Relaxed structures from a DFT study of As on Pb's site in PbTiO3 (P4mm)

They can include metastable forms and reference structures, such as a clean host or a free molecule. Learned potentials proposed many of the starting structures, and made any amorphous part.

A periodic cell (AsO36Pb11Ti12, charge +1), relaxed in r2SCAN:
60
Lattice="7.6846 -3.8423 4.4826 3.8423 7.6846 -4.4826 -3.8423 7.6846 4.4826" pbc="T T T"
As 3.843 7.685 -3.75
O 3.845 5.94 -2.891
Ti 5.824 5.721 -2.378
O 1.994 1.968 -0.564
O 1.924 5.75 -0.617
O 5.769 5.759 -0.62
O 1.924 9.622 -0.621
Pb -0.023 3.843 0.034
Pb 7.71 3.837 0.03
Pb -0.016 11.531 0.033
Pb 3.85 3.85 0.053
Pb -0.025 7.685 0.089
Pb 3.849 7.702 0.118
Pb 7.673 7.722 0.08
Pb 3.873 11.521 0.082
O 1.744 0.002 1.597
O -0.001 1.742 1.594
O 5.735 3.828 1.646
O 9.781 3.843 1.589
O 5.792 0.012 1.663
O 3.823 1.86 1.694
O 7.706 1.977 1.688
O 1.855 3.827 1.691
O 3.82 5.743 1.667
O 7.696 5.698 1.688
O -0.007 5.773 1.66
O 1.919 7.688 1.677
O 5.758 7.673 1.676
O 0.001 9.595 1.656
O 3.833 9.621 1.679
O 1.864 11.549 1.691
Ti 5.764 1.919 2.114
Ti 9.562 1.867 2.11
Ti 1.97 1.976 2.105
Ti 5.737 5.745 2.111
Ti 1.9 5.775 2.118
Ti 9.554 5.817 2.107
Ti 1.91 9.598 2.124
Ti 5.773 9.617 2.17
O 5.729 -1.85 3.917
O 1.922 1.919 3.862
O 5.768 1.908 3.871
O -1.846 5.716 3.922
O 1.909 5.782 3.878
O 5.753 5.761 3.868
O 1.913 9.601 3.884
O 5.713 9.55 3.911
Pb 3.833 7.649 4.539
Pb 0.002 7.671 4.516
Pb 3.848 3.849 4.63
O 5.814 -0.011 6.176
O 3.85 1.892 6.186
O 5.771 3.842 6.184
O 1.906 3.859 6.187
O -0.003 5.824 6.184
O 3.864 5.793 6.185
O 5.826 7.7 6.176
Ti 5.765 1.943 6.663
Ti 5.775 5.743 6.659
Ti 1.959 5.775 6.657

A periodic cell (AsO36Pb11Ti12, charge -1), relaxed in r2SCAN:
60
Lattice="7.6846 -3.8423 4.4826 3.8423 7.6846 -4.4826 -3.8423 7.6846 4.4826" pbc="T T T"
O 3.833 5.662 -2.614
Ti 5.727 5.79 -2.266
O 1.906 9.656 -0.556
O 5.772 5.685 -0.504
O 1.89 5.755 -0.528
Pb 0.097 7.705 -0.047
Pb 7.796 3.844 0.141
Pb 3.862 3.867 0.134
Pb 3.84 7.688 0.085
Pb 7.718 7.655 0.074
Pb 3.789 11.53 0.102
Pb -0.101 3.872 0.184
Pb -0.053 11.536 0.165
O 1.943 7.699 1.647
O 5.749 7.699 1.615
O 5.784 -0.026 1.709
O 3.854 1.933 1.687
O 7.698 1.878 1.665
O 1.926 3.844 1.654
O 5.786 3.84 1.709
O 3.849 5.747 1.652
O -0.041 5.821 1.703
O 7.692 5.786 1.656
O -0.02 9.58 1.71
O 3.834 9.618 1.652
O 1.926 11.526 1.691
O -0.008 1.994 1.816
O 9.513 3.842 1.869
O 2.018 -0.006 1.95
Ti 5.78 1.916 2.131
Ti 1.862 5.768 2.076
Ti 5.788 5.792 2.089
Ti 1.899 9.617 2.133
Ti 5.74 9.608 2.091
Ti 1.863 1.882 2.165
Ti 9.644 1.966 2.187
Ti 9.647 5.787 2.155
O 1.904 5.752 3.841
O 5.8 5.889 3.848
O 5.774 9.544 3.847
O 5.773 -1.921 3.918
O 5.802 1.857 3.884
O 1.877 2.018 3.925
As -3.225 7.536 3.898
O -2.075 9.107 3.859
O 1.934 9.593 3.894
O -2.01 6.102 3.99
Pb 3.696 3.88 4.394
Pb 3.871 7.712 4.572
Pb 0.104 7.672 4.66
O 5.83 3.893 5.705
O 3.793 1.915 5.981
O 1.903 3.84 6.121
O 3.818 5.718 6.064
O 5.721 0.07 6.22
O 0.008 5.737 6.203
O 5.732 7.596 6.223
Ti 5.602 2.163 6.534
Ti 5.693 5.657 6.51
Ti 1.908 5.736 6.65

A periodic cell (AsO36Pb11Ti12, atomic moments summing to 0.6 μB), relaxed in r2SCAN:
60
Lattice="7.6846 -3.8423 4.4826 3.8423 7.6846 -4.4826 -3.8423 7.6846 4.4826" pbc="T T T"
O 3.859 5.697 -2.667
Ti 1.978 5.792 -2.303
Ti 5.742 5.783 -2.257
O 1.94 9.616 -0.564
O 5.784 5.699 -0.495
O 1.93 5.753 -0.537
Pb 0.098 7.701 -0.003
Pb -0.003 3.79 0.119
Pb 7.67 7.608 0.078
Pb 3.848 7.682 0.11
Pb 3.829 11.512 0.108
Pb -0.021 11.587 0.131
Pb 7.772 3.826 0.155
Pb 3.899 3.86 0.159
O -0.024 5.777 1.648
O 5.761 -0.006 1.705
O 3.859 1.936 1.714
O 7.683 1.884 1.706
O 1.932 3.825 1.66
O 3.859 5.741 1.703
O 7.692 5.789 1.706
O 1.929 7.694 1.662
O 5.755 7.688 1.687
O -0.021 9.592 1.678
O 3.837 9.614 1.671
O 1.926 11.542 1.674
O 0.011 1.971 1.766
O 5.782 3.839 1.765
O 9.527 3.836 1.837
O 2.023 -0.007 1.878
Ti 1.898 5.761 2.083
Ti 1.909 9.63 2.123
Ti 5.765 9.615 2.121
Ti 1.889 1.883 2.193
Ti 5.778 1.907 2.198
Ti 9.663 5.728 2.152
Ti 5.795 5.787 2.173
O -2.167 6.267 3.715
O -2.172 9.105 3.73
O 1.878 5.759 3.841
O 5.752 -1.895 3.904
O 5.806 5.854 3.946
O 1.929 9.615 3.882
O 5.773 9.567 3.876
O 5.792 1.841 3.965
O 1.863 1.976 3.951
As -3.344 7.68 4.081
Pb 3.717 3.869 4.449
Pb 0.066 7.683 4.633
Pb 3.823 7.752 4.561
O 5.75 3.851 5.849
O 3.813 1.933 6.029
O 3.807 5.755 6.034
O 1.884 3.845 6.108
O 5.753 0.046 6.194
O -0.005 5.749 6.168
O 5.751 7.643 6.198
Ti 5.713 1.978 6.37
Ti 5.713 5.712 6.389
Ti 1.904 5.744 6.632

A periodic cell (AsO36Pb11Ti12, charge +3), relaxed in r2SCAN:
60
Lattice="7.6846 -3.8423 4.4826 3.8423 7.6846 -4.4826 -3.8423 7.6846 4.4826" pbc="T T T"
O 3.807 5.953 -3.081
Ti 5.757 5.709 -2.421
O 1.984 9.492 -0.796
O 5.628 5.688 -0.666
O 2.065 1.989 -0.584
O 1.95 5.778 -0.624
Pb 7.486 3.829 -0.039
Pb -0.003 3.93 0.007
Pb 3.818 3.854 0.072
Pb -0.019 7.698 0.076
Pb 3.795 7.732 0.072
O 9.723 3.831 1.369
O 0.007 5.797 1.649
O 0.017 9.605 1.619
O 1.842 11.546 1.642
O 5.785 0.037 1.713
O 7.71 1.975 1.674
O 5.772 3.861 1.683
O 3.779 5.727 1.728
O 7.628 5.755 1.678
O 1.925 7.715 1.695
O 5.743 7.717 1.747
O 3.845 9.674 1.748
O 1.883 0.127 1.823
O 0.636 0.94 1.806
O 3.886 1.95 1.815
O 1.757 3.818 1.83
Ti 9.42 5.766 1.943
Ti 5.784 9.66 2.003
Ti 9.533 1.844 2.112
Ti 5.655 5.777 2.146
Ti 1.909 9.605 2.138
Ti 5.794 1.94 2.175
Ti 1.882 5.819 2.172
Ti 2.112 2.082 2.357
O 5.848 1.875 3.934
O -1.837 5.751 3.905
O 5.728 5.789 3.902
O 1.867 5.87 3.93
O 1.862 9.65 3.903
O 5.995 9.842 3.874
O 5.804 -1.86 3.991
O 1.985 1.994 4.143
Pb 3.829 0.069 4.546
Pb 7.673 7.569 4.452
Pb -0.028 7.744 4.528
Pb -0.002 3.926 4.563
Pb 3.772 7.626 4.569
As 7.185 11.072 4.647
Pb 3.892 3.935 4.655
O 3.889 1.885 6.149
O 5.913 -0.076 6.159
O 1.925 3.924 6.183
O 5.776 3.854 6.203
O 3.852 5.844 6.21
O 5.849 7.723 6.156
O -0.064 5.873 6.252
Ti 5.792 1.949 6.636
Ti 1.948 5.812 6.706
Ti 5.785 5.758 6.656

A periodic cell (AsO36Pb11Ti12, charge -1), relaxed in r2SCAN:
60
Lattice="7.6846 -3.8423 4.4826 3.8423 7.6846 -4.4826 -3.8423 7.6846 4.4826" pbc="T T T"
O 3.881 5.627 -2.635
Ti 5.774 5.77 -2.319
O 2.117 9.606 -0.772
O 5.84 5.69 -0.552
O 1.898 5.815 -0.588
O 2.139 1.562 -0.389
As 0.451 0.731 -0.229
Pb 7.693 7.665 0.043
Pb 7.749 3.809 0.06
Pb 3.925 3.873 0.057
Pb 3.849 7.75 0.071
Pb -0.016 7.774 0.109
Pb 3.833 11.49 0.088
Pb -0.01 11.528 0.188
O 0.083 1.804 1.265
O 1.886 3.834 1.571
O 5.827 3.846 1.644
O 3.867 5.726 1.628
O -0.001 5.831 1.604
O 1.967 7.696 1.649
O 5.776 7.68 1.639
O 7.715 1.873 1.655
O 3.9 1.989 1.728
O 9.579 3.813 1.692
O 7.725 5.79 1.67
O 0.011 9.58 1.748
O 3.88 9.582 1.714
O 1.972 11.478 1.69
O 5.761 -0.022 1.751
O 2.119 -0.042 1.898
Ti 1.937 5.742 2.038
Ti 9.638 5.714 1.954
Ti 2.034 1.896 2.05
Ti 5.827 1.917 2.102
Ti 9.67 1.958 2.125
Ti 5.794 5.771 2.082
Ti 1.907 9.596 2.185
Ti 5.808 9.583 2.204
O 1.867 1.994 3.801
O 1.914 5.696 3.784
O 5.78 5.785 3.839
O 5.851 1.949 3.869
O -1.808 5.676 3.879
O 1.922 9.587 3.95
O 5.626 -1.891 3.983
O 5.791 9.479 3.953
Pb 7.675 0.173 4.476
Pb 3.803 3.823 4.524
Pb 3.875 7.683 4.524
Pb 0.077 7.549 4.58
O 3.758 5.792 5.878
O 5.865 0.007 6.082
O 3.865 1.866 6.163
O 1.995 3.806 6.232
O 5.701 3.859 6.158
O 0.076 5.666 6.185
O 5.712 7.609 6.288
Ti 5.767 1.882 6.618
Ti 1.943 5.717 6.692
Ti 5.553 5.707 6.684

A periodic cell (AsO69Pb22Ti23, charge +1), relaxed in r2SCAN:
115
Lattice="-11.5269 3.8423 0 0 -11.5269 4.4826 -3.8423 7.6846 8.9651" pbc="T T T"
As -11.52 3.848 0.74
O -1.743 0.006 1.591
O -11.523 2.103 1.597
O -9.771 3.846 1.595
O -3.832 -1.846 1.694
O -9.66 0.017 1.696
O -5.789 0.022 1.669
O -3.821 1.867 1.694
O -7.693 1.987 1.693
Ti -1.97 -1.966 2.109
Ti -9.618 -1.937 2.131
Ti -5.784 -1.894 2.13
Ti -9.552 1.875 2.114
Ti -5.757 1.929 2.138
Ti -1.963 1.978 2.116
O -5.764 -5.769 3.895
O -1.896 -5.787 3.889
O -9.536 -5.705 3.928
O -9.619 -1.944 3.89
O -5.779 -1.91 3.888
O -1.922 -1.916 3.862
O -9.602 1.923 3.867
O -5.761 1.921 3.892
O -1.915 1.922 3.869
O -9.598 5.761 3.874
Pb -7.679 -7.677 4.521
Pb -3.843 -7.667 4.542
Pb -11.518 -3.839 4.524
Pb -7.665 -3.827 4.559
Pb -3.837 -3.837 4.59
Pb -11.515 0.008 4.587
Pb -7.675 0.006 4.604
Pb -3.844 0.008 4.6
Pb -11.519 3.851 4.611
Pb -7.661 3.855 4.607
Pb -3.835 3.868 4.614
O -11.518 -5.937 6.084
O -5.723 -7.695 6.15
O -1.855 -7.694 6.176
O -7.684 -5.828 6.182
O -3.815 -5.776 6.156
O -9.652 -3.855 6.184
O -5.765 -3.86 6.159
O -1.914 -3.834 6.155
O -11.515 -1.906 6.151
O -7.692 -1.939 6.169
O -3.841 -1.927 6.16
O -9.597 0.008 6.175
O -5.765 -0.002 6.176
O -11.52 1.926 6.17
O -7.681 1.927 6.18
O -3.838 1.925 6.178
O -13.446 3.846 6.171
O -9.598 3.846 6.176
O -5.758 3.844 6.18
O -11.521 5.765 6.178
O -7.678 5.766 6.176
O -13.439 7.688 6.181
Ti -5.729 -5.776 6.616
Ti -9.544 -5.711 6.604
Ti -1.898 -5.741 6.615
Ti -9.608 -1.902 6.629
Ti -5.761 -1.928 6.618
Ti -1.918 -1.916 6.625
Ti -9.601 1.928 6.636
Ti -5.759 1.925 6.632
Ti -13.445 5.771 6.632
Ti -9.596 5.77 6.624
Ti -5.751 5.773 6.67
O -5.736 -5.77 8.369
O -13.433 -1.904 8.369
O -9.607 -1.911 8.385
O -5.754 -1.933 8.373
O -13.445 1.919 8.38
O -9.596 1.94 8.395
O -5.754 1.943 8.392
O -5.821 5.71 8.416
O -13.449 5.782 8.392
O -9.588 5.783 8.386
O -13.379 9.555 8.416
Pb -7.702 3.832 9.041
Pb -3.84 3.841 9.005
Pb -11.516 7.674 9.029
Pb -7.677 7.69 9.001
Pb -11.531 -3.82 9.09
Pb -7.657 -3.835 9.088
Pb -3.834 -3.841 9.12
Pb -11.532 0.007 9.088
Pb -7.673 -0.012 9.083
Pb -3.839 -0.027 9.074
Pb -11.537 3.831 9.082
O -3.84 1.913 10.632
O -3.833 -5.773 10.689
O -9.6 -3.84 10.657
O -5.77 -3.842 10.683
O -11.518 -1.916 10.662
O -7.677 -1.92 10.657
O -3.835 -1.906 10.684
O -13.425 0.005 10.688
O -9.59 0.012 10.662
O -5.764 -0.002 10.654
O -11.516 1.937 10.66
O -7.668 1.949 10.657
O -13.442 3.842 10.653
O -9.593 3.87 10.658
O -5.704 3.862 10.661
O -11.541 5.787 10.651
Ti -9.596 -1.915 11.1
Ti -5.747 -1.93 11.149
Ti -13.446 1.916 11.148
Ti -9.598 1.937 11.098
Ti -5.75 1.905 11.095
Ti -13.445 -1.907 11.154
O -9.599 -1.917 12.864
O -5.814 -1.864 12.893

A periodic cell (AsO69Pb22Ti23, charge -1), relaxed in r2SCAN:
115
Lattice="-11.5269 3.8423 0 0 -11.5269 4.4826 -3.8423 7.6846 8.9651" pbc="T T T"
O -3.849 -1.955 1.688
O -9.578 -0.008 1.698
O -5.727 -0.009 1.72
O -1.982 -0.005 1.703
O -7.653 1.86 1.724
O -3.835 1.962 1.702
O -11.502 1.849 1.843
O -9.43 3.839 1.934
Ti -1.923 1.886 1.987
Ti -1.875 -1.87 2.125
Ti -9.616 -1.905 2.155
Ti -5.745 -1.925 2.151
Ti -5.759 1.917 2.169
Ti -9.622 1.96 2.19
O -1.756 1.937 3.74
O -5.773 -5.765 3.949
O -1.913 -5.744 3.893
O -9.627 -1.867 3.917
O -5.744 -1.93 3.917
O -1.938 -1.889 3.895
O -5.762 1.929 3.929
O -9.694 5.851 3.861
O -9.579 1.876 3.96
O -9.413 -6.088 4.136
As -11.093 -6.937 4.283
Pb -11.551 -3.663 4.531
Pb -7.638 -7.769 4.608
Pb -3.834 -7.682 4.572
Pb -7.642 -3.818 4.59
Pb -3.817 -3.818 4.571
Pb -7.699 0.032 4.574
Pb -3.82 0.011 4.577
Pb -11.519 0.072 4.566
Pb -11.529 3.883 4.564
Pb -7.69 3.852 4.598
Pb -3.836 3.858 4.607
O -11.467 -5.857 5.773
O -1.851 -7.662 6.112
O -9.65 -3.832 6.125
O -5.723 -3.828 6.144
O -11.521 -1.877 6.149
O -7.687 -1.935 6.131
O -5.767 -7.678 6.219
O -3.819 -5.763 6.176
O -1.929 -3.823 6.166
O -3.831 -1.885 6.151
O -9.589 0.011 6.18
O -5.761 0.018 6.152
O -11.528 1.932 6.159
O -7.682 1.941 6.177
O -3.82 1.93 6.169
O -13.432 3.869 6.154
O -9.607 3.857 6.16
O -5.76 3.851 6.158
O -11.529 5.775 6.17
O -7.69 5.779 6.177
O -13.436 7.685 6.183
O -7.642 -5.675 6.252
Ti -9.511 -5.771 6.591
Ti -5.726 -5.757 6.631
Ti -1.911 -5.747 6.616
Ti -9.602 -1.914 6.609
Ti -5.764 -1.903 6.585
Ti -1.917 -1.903 6.612
Ti -9.613 1.93 6.619
Ti -5.76 1.936 6.616
Ti -9.615 5.762 6.646
Ti -13.434 5.771 6.669
Ti -5.756 5.772 6.659
O -5.81 -1.914 8.332
O -5.717 -5.743 8.391
O -13.446 -1.918 8.374
O -9.594 -1.933 8.367
O -13.446 1.938 8.366
O -9.646 1.923 8.378
O -5.77 1.927 8.373
O -9.612 5.744 8.399
O -5.805 5.71 8.404
O -13.43 5.751 8.422
O -13.374 9.56 8.402
Pb -3.88 -3.85 9.037
Pb -3.882 0.038 9.033
Pb -11.533 -3.834 9.057
Pb -7.692 -3.835 9.08
Pb -7.696 0.017 9.088
Pb -11.559 0.054 9.134
Pb -7.685 3.844 9.092
Pb -3.835 3.949 9.115
Pb -7.65 7.647 9.06
Pb -11.533 7.673 9.114
Pb -11.571 3.771 9.18
O -3.943 -1.861 10.399
O -7.68 -1.922 10.636
O -5.777 3.85 10.641
O -3.843 -5.785 10.672
O -9.617 -3.834 10.664
O -5.759 -3.832 10.681
O -11.54 -1.874 10.67
O -13.531 0.027 10.678
O -9.594 -0.003 10.67
O -5.779 0.012 10.659
O -11.555 1.892 10.746
O -7.7 1.923 10.67
O -3.848 1.932 10.659
O -9.623 3.826 10.691
O -11.532 5.734 10.696
O -13.515 3.795 10.811
Ti -13.455 -1.928 11.141
Ti -9.61 -1.923 11.109
Ti -5.778 -1.923 11.138
Ti -5.775 1.947 11.09
Ti -13.683 1.882 11.206
Ti -9.647 1.918 11.153
O -9.584 -1.927 12.865
O -5.931 -1.863 12.906

A periodic cell (AsO36Pb11Ti12, charge +1), relaxed in HSE06:
60
Lattice="7.6846 -3.8423 4.4826 3.8423 7.6846 -4.4826 -3.8423 7.6846 4.4826" pbc="T T T"
As 3.84 7.684 -3.719
O 3.841 5.939 -2.881
Ti 5.823 5.716 -2.37
O 1.991 1.966 -0.601
O 1.914 5.741 -0.647
O 5.777 5.747 -0.649
O 1.917 9.63 -0.647
Pb -0.023 3.847 0.072
Pb 7.702 3.839 0.067
Pb 3.856 3.857 0.083
Pb -0.021 7.686 0.128
Pb 3.849 7.7 0.138
Pb 7.667 7.722 0.113
Pb -0.013 11.526 0.072
Pb 3.88 11.519 0.115
O 1.743 -0.001 1.604
O -0.003 1.742 1.603
O 5.733 3.828 1.643
O 9.778 3.843 1.598
O 5.792 0.015 1.654
O 3.821 1.863 1.683
O 7.705 1.976 1.683
O 1.861 3.823 1.685
O 3.823 5.744 1.662
O 7.697 5.7 1.685
O -0.003 5.772 1.658
O 1.923 7.686 1.674
O 5.759 7.671 1.669
O 0.002 9.596 1.656
O 3.834 9.62 1.671
O 1.869 11.549 1.687
Ti 5.761 1.92 2.12
Ti 9.556 1.867 2.118
Ti 1.972 1.974 2.108
Ti 5.738 5.747 2.12
Ti 1.904 5.772 2.123
Ti 9.55 5.817 2.119
Ti 1.912 9.596 2.127
Ti 5.772 9.615 2.172
O 1.932 1.927 3.829
O 5.767 1.906 3.838
O 1.913 5.783 3.844
O 5.752 5.762 3.838
O 1.915 9.602 3.849
O 5.729 -1.851 3.878
O -1.849 5.72 3.884
O 5.716 9.556 3.875
Pb 0.008 7.673 4.547
Pb 3.829 7.652 4.573
Pb 3.85 3.85 4.665
O 5.811 -0.018 6.169
O 3.851 1.893 6.184
O 5.771 3.843 6.187
O 1.909 3.859 6.187
O -0.01 5.823 6.176
O 3.862 5.794 6.182
O 5.822 7.706 6.168
Ti 5.77 1.939 6.662
Ti 5.776 5.749 6.661
Ti 1.954 5.779 6.657

A periodic cell (AsO36Pb11Ti12, charge -1), relaxed in HSE06:
60
Lattice="7.6846 -3.8423 4.4826 3.8423 7.6846 -4.4826 -3.8423 7.6846 4.4826" pbc="T T T"
O 3.874 5.626 -2.643
Ti 5.758 5.78 -2.311
O 2.114 9.602 -0.812
O 5.83 5.693 -0.584
O 1.904 5.821 -0.618
O 2.151 1.559 -0.39
As 0.473 0.743 -0.24
Pb -0.004 4.018 0.017
Pb 7.752 3.799 0.091
Pb 3.924 3.867 0.092
Pb 3.851 7.747 0.109
Pb 7.692 7.661 0.075
Pb 3.833 11.487 0.124
Pb -0.016 7.783 0.16
Pb -0.014 11.523 0.243
O 0.096 1.803 1.247
O 1.891 3.836 1.574
O 5.83 3.845 1.64
O 3.866 5.724 1.623
O 0 5.828 1.599
O 1.971 7.699 1.647
O 5.775 7.673 1.635
O 5.76 -0.019 1.743
O 7.714 1.877 1.654
O 3.91 1.99 1.731
O 9.572 3.815 1.681
O 7.722 5.787 1.656
O 3.883 9.585 1.703
O 1.972 11.48 1.684
O 0.027 9.578 1.755
O 2.125 -0.042 1.892
Ti 1.938 5.745 2.044
Ti 9.624 5.706 1.958
Ti 2.053 1.893 2.058
Ti 5.83 1.919 2.12
Ti 9.671 1.966 2.134
Ti 5.791 5.767 2.088
Ti 1.913 9.597 2.191
Ti 5.809 9.579 2.195
O 1.874 1.989 3.768
O 5.85 1.951 3.846
O -1.815 5.672 3.833
O 1.916 5.705 3.753
O 5.77 5.774 3.805
O 5.632 -1.898 3.932
O 5.79 9.484 3.905
O 1.929 9.589 3.917
Pb 3.803 3.829 4.567
Pb 0.076 7.564 4.616
Pb 3.872 7.677 4.569
O 3.753 5.784 5.913
O 5.869 0.002 6.067
O 3.867 1.858 6.159
O 1.988 3.804 6.226
O 5.695 3.872 6.169
O 0.064 5.667 6.17
O 5.703 7.601 6.29
Ti 5.766 1.884 6.611
Ti 1.918 5.718 6.678
Ti 5.543 5.709 6.719

A periodic cell (AsO36Pb11Ti12, net moment 1 μB), relaxed in HSE06:
60
Lattice="7.6846 -3.8423 4.4826 3.8423 7.6846 -4.4826 -3.8423 7.6846 4.4826" pbc="T T T"
As 3.83 7.672 -3.723
O 3.822 5.918 -2.89
Ti 5.822 5.71 -2.377
O 1.889 5.747 -0.658
O 5.788 5.762 -0.657
O 1.913 9.626 -0.656
O 1.988 1.967 -0.61
Pb 3.824 3.827 0.134
Pb 7.702 3.838 0.054
Pb 0.005 3.853 0.093
Pb -0.025 7.679 0.12
Pb 3.862 7.707 0.144
Pb 7.66 7.744 0.098
Pb -0.017 11.531 0.06
Pb 3.902 11.505 0.102
O 1.721 -0.036 1.601
O 5.802 0.001 1.646
O -0.036 1.717 1.603
O 7.704 1.962 1.646
O 5.776 3.847 1.644
O 9.752 3.825 1.585
O 1.915 7.696 1.648
O -0.005 9.599 1.644
O 3.893 1.895 1.656
O 1.894 3.899 1.658
O 7.704 5.715 1.667
O -0.013 5.792 1.654
O 3.845 5.779 1.673
O 5.778 7.67 1.66
O 3.824 9.62 1.664
O 1.862 11.544 1.674
Ti 5.742 1.923 2.114
Ti 9.542 1.862 2.105
Ti 5.745 5.746 2.118
Ti 1.91 5.752 2.121
Ti 9.549 5.819 2.106
Ti 1.905 9.589 2.112
Ti 5.775 9.614 2.126
Ti 1.933 1.935 2.201
O 5.758 1.909 3.841
O 5.767 5.769 3.837
O 5.715 9.546 3.831
O 1.923 9.587 3.835
O 5.731 -1.853 3.873
O -1.856 5.718 3.883
O 1.916 5.771 3.851
O 1.925 1.926 3.993
Pb 3.833 3.828 4.648
Pb 3.825 7.646 4.562
Pb 0.003 7.695 4.569
O 5.826 -0.013 6.178
O 3.864 1.897 6.175
O 5.769 3.847 6.179
O 1.906 3.868 6.174
O -0.01 5.824 6.179
O 3.863 5.787 6.175
O 5.812 7.695 6.153
Ti 5.768 5.743 6.649
Ti 5.774 1.945 6.663
Ti 1.958 5.782 6.655

A periodic cell (AsO36Pb11Ti12, net moment 1 μB), relaxed in HSE06:
60
Lattice="7.6846 -3.8423 4.4826 3.8423 7.6846 -4.4826 -3.8423 7.6846 4.4826" pbc="T T T"
O 3.852 5.69 -2.672
Ti 1.982 5.795 -2.294
Ti 5.732 5.788 -2.251
O 1.928 5.753 -0.569
O 1.938 9.614 -0.598
O 5.781 5.707 -0.529
Pb 0.096 7.701 0.021
Pb 7.675 7.613 0.108
Pb 3.849 7.682 0.145
Pb 3.827 11.51 0.148
Pb -0.006 3.794 0.162
Pb 7.774 3.829 0.188
Pb 3.902 3.865 0.203
Pb -0.025 11.582 0.174
O 5.764 -0.002 1.699
O 3.86 1.941 1.724
O 7.684 1.885 1.7
O 1.927 3.829 1.662
O 3.859 5.745 1.703
O -0.032 5.785 1.652
O 7.692 5.788 1.696
O 1.925 7.69 1.651
O 5.76 7.686 1.677
O -0.032 9.584 1.676
O 3.836 9.613 1.668
O 1.921 11.536 1.671
O 0.007 1.979 1.767
O 5.787 3.841 1.763
O 9.523 3.832 1.836
O 2.021 -0.006 1.89
Ti 1.899 5.764 2.095
Ti 1.907 9.623 2.126
Ti 5.765 9.613 2.114
Ti 1.879 1.876 2.205
Ti 5.782 1.914 2.202
Ti 9.665 5.72 2.158
Ti 5.797 5.787 2.172
O -2.171 6.272 3.693
O -2.177 9.1 3.711
O 1.881 5.77 3.812
O 1.926 9.605 3.844
O 5.78 9.574 3.829
O 5.765 -1.907 3.859
O 5.791 1.861 3.932
O 1.871 1.968 3.925
O 5.801 5.841 3.906
As -3.334 7.679 4.052
Pb 3.719 3.865 4.468
Pb 3.83 7.75 4.597
Pb 0.062 7.69 4.688
O 5.749 3.851 5.855
O 3.825 1.936 6.026
O 3.818 5.752 6.033
O 1.889 3.846 6.101
O 5.751 0.059 6.192
O -0.004 5.748 6.17
O 5.746 7.626 6.196
Ti 5.713 1.98 6.381
Ti 5.713 5.705 6.404
Ti 1.906 5.744 6.628

A periodic cell (AsO36Pb11Ti12, charge +3), relaxed in HSE06:
60
Lattice="7.6846 -3.8423 4.4826 3.8423 7.6846 -4.4826 -3.8423 7.6846 4.4826" pbc="T T T"
O 3.806 5.945 -3.078
Ti 5.767 5.697 -2.42
O 1.966 9.503 -0.81
O 5.634 5.683 -0.701
O 1.941 5.773 -0.658
O 2.063 1.988 -0.621
Pb 7.478 3.83 -0.004
Pb -0.006 3.939 0.04
Pb 3.83 3.86 0.091
Pb -0.017 7.701 0.109
Pb 3.8 7.739 0.095
Pb 7.654 7.768 0.097
Pb 3.858 11.593 0.11
O 9.713 3.845 1.378
O 0.01 5.792 1.645
O 0.021 9.609 1.62
O 1.851 11.545 1.641
O 5.783 0.033 1.704
O 7.708 1.972 1.676
O 5.766 3.865 1.677
O 3.782 5.736 1.72
O 7.617 5.76 1.687
O 1.926 7.715 1.691
O 5.742 7.722 1.742
O 3.849 9.674 1.74
O 1.887 0.135 1.818
O 0.68 0.938 1.795
O 3.897 1.948 1.807
O 1.78 3.82 1.818
Ti 9.398 5.78 1.966
Ti 5.779 9.658 2.028
Ti 9.526 1.839 2.111
Ti 1.909 9.601 2.143
Ti 5.794 1.939 2.177
Ti 1.885 5.819 2.173
Ti 5.652 5.783 2.163
Ti 2.126 2.082 2.344
O 5.851 1.876 3.901
O -1.838 5.757 3.87
O 5.721 5.789 3.88
O 1.868 5.872 3.896
O 1.871 9.644 3.871
O 5.991 9.846 3.861
O 5.792 -1.858 3.951
O 2.002 1.997 4.1
Pb 7.673 7.559 4.493
Pb -0.012 7.744 4.549
Pb 3.767 7.624 4.598
Pb 3.887 3.921 4.688
As 7.171 11.065 4.677
O 5.899 -0.08 6.15
O 3.878 1.892 6.161
O 1.924 3.913 6.188
O 5.778 3.851 6.203
O 3.846 5.839 6.21
O -0.066 5.862 6.234
O 5.836 7.724 6.153
Ti 5.792 1.954 6.644
Ti 1.944 5.81 6.713
Ti 5.786 5.758 6.661

A periodic cell (AsO36Pb11Ti12, charge +3), relaxed in DD-RSH-CAM:
60
Lattice="7.6846 -3.8423 4.4826 3.8423 7.6846 -4.4826 -3.8423 7.6846 4.4826" pbc="T T T"
O 3.793 5.949 -3.081
Ti 5.764 5.695 -2.428
O 1.949 9.496 -0.84
O 5.632 5.668 -0.725
O 1.928 5.766 -0.675
O 2.086 1.991 -0.634
Pb 7.455 3.833 0.005
Pb -0.015 11.388 0.02
Pb 3.823 3.871 0.102
Pb -0.012 3.959 0.058
Pb -0.017 7.698 0.125
Pb 3.801 7.74 0.107
Pb 7.641 7.78 0.104
Pb 3.863 11.599 0.119
O 9.722 3.841 1.378
O 0.01 5.782 1.649
O 0.023 9.61 1.616
O 1.851 11.544 1.632
O 5.783 0.03 1.709
O 7.699 1.973 1.678
O 5.759 3.864 1.679
O 3.788 5.755 1.716
O 7.602 5.757 1.674
O 1.925 7.716 1.686
O 5.746 7.734 1.744
O 3.855 9.671 1.734
O 1.904 0.132 1.833
O 0.718 0.942 1.804
O 3.905 1.95 1.808
O 1.807 3.818 1.826
Ti 9.375 5.778 1.954
Ti 5.788 9.668 2.038
Ti 9.514 1.831 2.106
Ti 1.912 9.603 2.134
Ti 5.794 1.936 2.183
Ti 1.891 5.814 2.166
Ti 5.654 5.787 2.161
Ti 2.142 2.081 2.359
O 5.774 -1.856 3.943
O 5.86 1.869 3.896
O -1.835 5.752 3.865
O 5.722 5.79 3.868
O 1.876 5.877 3.877
O 1.869 9.651 3.851
O 5.995 9.859 3.858
O 2.015 1.999 4.104
Pb 3.761 7.61 4.624
Pb -0.009 7.74 4.566
Pb 3.888 3.925 4.71
As 7.161 11.055 4.679
O 5.874 -0.08 6.142
O 3.879 1.903 6.161
O 1.922 3.912 6.184
O 5.784 3.85 6.21
O -0.067 5.844 6.225
O 3.845 5.829 6.22
O 5.83 7.72 6.155
Ti 5.793 1.954 6.65
Ti 1.94 5.812 6.714
Ti 5.792 5.762 6.661
